Relaxed structures: Fe2Co2Ni

In Fe2Co2Ni, every Ni atom was replaced by Mn, Pd or Pt. Each began in the structure of Fe2Co2Ni, and the atoms and the lattice relaxed within its symmetry.

Fe2Co2Ni (I4mm), spin-polarized, relaxed in LDA (VASP):
{"group": "I4mm", "cell": {"a": 2.394, "c": 17.109}, "sites": [["Co", "2a", 0, 0, 0.6025], ["Co", "2a", 0, 0, 0.7959], ["Fe", "2a", 0, 0, 0.0015], ["Fe", "2a", 0, 0, 0.2009], ["Ni", "2a", 0, 0, 0.3991]]}

Fe2Co2Pt (I4mm), held on the lattice of Fe2Co2Ni, spin-polarized, relaxed in LDA (VASP):
{"group": "I4mm", "cell": {"a": 2.394, "c": 17.109}, "sites": [["Co", "2a", 0, 0, 0.6025], ["Co", "2a", 0, 0, 0.789], ["Fe", "2a", 0, 0, 0.0096], ["Fe", "2a", 0, 0, 0.1983], ["Pt", "2a", 0, 0, 0.4005]]}
